Relaxed structures: Cs3Rb2I5

The outermost plane of Cs on both faces of a (100) film of Cs3Rb2I5 was replaced by Na, K or Tl. The film has 10 atoms in its cell. They relaxed, at the in-plane lattice that an earlier step gave it.

A (100) film of Cs3Rb2I5, about 8 Å thick ({211} on the underlying cubic axes), relaxed in PBEsol:
10
Lattice="13.0059 0 0 0 5.3036 0 0 0 19.2519" pbc="T T F"
Cs 12.989 2.652 6.654
I 6.878 2.652 6.864
I 2.028 0 7.837
Rb 8.457 0 8.318
Cs 4.336 2.652 9.626
I 10.839 2.652 9.626
Rb 0.215 0 10.934
I 6.644 0 11.414
I 1.795 2.652 12.388
Cs 8.689 2.652 12.598

A (100) film of Cs3Rb2I5, about 8 Å thick ({211} on the underlying cubic axes), with Na for the outermost Cs, relaxed in PBEsol:
10
Lattice="13.0059 0 0 0 5.3036 0 0 0 18.9463" pbc="T T F"
I 7.128 2.652 7.036
Rb 9.287 0 7.389
I 1.8 0 8.087
Na 0.751 2.652 8.923
Cs 4.336 2.652 9.473
I 10.839 2.652 9.473
Na 7.921 2.652 10.023
I 6.872 0 10.859
Rb 12.391 0 11.557
I 1.544 2.652 11.91

A (100) film of Cs3Rb2I5, about 8 Å thick ({211} on the underlying cubic axes), with K for the outermost Cs, relaxed in PBEsol:
10
Lattice="13.0059 0 0 0 5.3036 0 0 0 18.9463" pbc="T T F"
I 6.817 2.652 6.744
K 0.191 2.652 7.061
I 1.951 0 7.785
Rb 8.521 0 8.006
Cs 4.336 2.652 9.473
I 10.839 2.652 9.473
Rb 0.151 0 10.94
I 6.721 0 11.161
K 8.481 2.652 11.885
I 1.856 2.652 12.202

A (100) film of Cs3Rb2I5, about 8 Å thick ({211} on the underlying cubic axes), with Tl for the outermost Cs, relaxed in PBEsol:
10
Lattice="13.0059 0 0 0 5.3036 0 0 0 18.9463" pbc="T T F"
I 6.779 2.652 6.774
Tl 0.077 2.652 7.09
Rb 8.685 0 7.723
I 1.671 0 8.023
Cs 4.336 2.652 9.473
I 10.839 2.652 9.473
I 7.001 0 10.923
Rb 12.993 0 11.224
Tl 8.595 2.652 11.857
I 1.893 2.652 12.172
